Relaxed structures: CaFCl

The amount of O in strained CaFCl was varied, by putting it in place of one F atom in cells of 24 and 12 atoms. In each cell the atoms and the lattice normal to the strained plane relaxed.

CaFCl (P4/nmm), under +0.75% of biaxial strain in the (001) plane, relaxed in PBE (SIESTA):
{"group": "P4/nmm", "origin": 2, "cell": {"a": 3.808, "c": 7.111}, "sites": [["Ca", "2c", 0.25, 0.25, 0.8074], ["Cl", "2c", 0.25, 0.25, 0.3549], ["F", "2a", 0.25, 0.75, 0]]}

O substituting for F in CaFCl (P4/nmm), under +0.75% of biaxial strain in the (001) plane, 12.5% O, spin-polarized, relaxed in LDA (VASP):
{"group": "I-4m2", "cell": {"a": 7.616, "c": 13.152}, "sites": [["Ca", "8i", 0, 0.2467, 0.5988], ["Ca", "8i", 0, 0.2512, 0.0944], ["Cl", "8i", 0, 0.2483, 0.3196], ["Cl", "8i", 0, 0.2528, 0.8224], ["F", "2b", 0, 0, 0.5], ["F", "4f", 0, 0.5, 0.5018], ["F", "8g", 0.2453, 0.2453, 0.5], ["O", "2a", 0, 0, 0]]}

O substituting for F in CaFCl (P4/nmm), under +0.75% of biaxial strain in the (001) plane, 25% O, spin-polarized, relaxed in LDA (VASP):
{"group": "I-42m", "cell": {"a": 5.386, "c": 13.143}, "sites": [["Ca", "8i", 0.2483, 0.2483, 0.0953], ["Cl", "8i", 0.2481, 0.2481, 0.8207], ["F", "2b", 0, 0, 0.5], ["F", "4c", 0, 0.5, 0], ["O", "2a", 0, 0, 0]]}

O substituting for F in CaFCl (P4/nmm), under +0.75% of biaxial strain in the (001) plane, 25% O, spin-polarized, relaxed in PBE (SIESTA) (doubtful: it relaxed to a cell whose proportions differ from the given one's by over 8%):
{"group": "I-42m", "cell": {"a": 5.386, "c": 14.362}, "sites": [["Ca", "8i", 0.2491, 0.2491, 0.0961], ["Cl", "8i", 0.2484, 0.2484, 0.3223], ["F", "2b", 0, 0, 0.5], ["F", "4c", 0, 0.5, 0], ["O", "2a", 0, 0, 0]]}
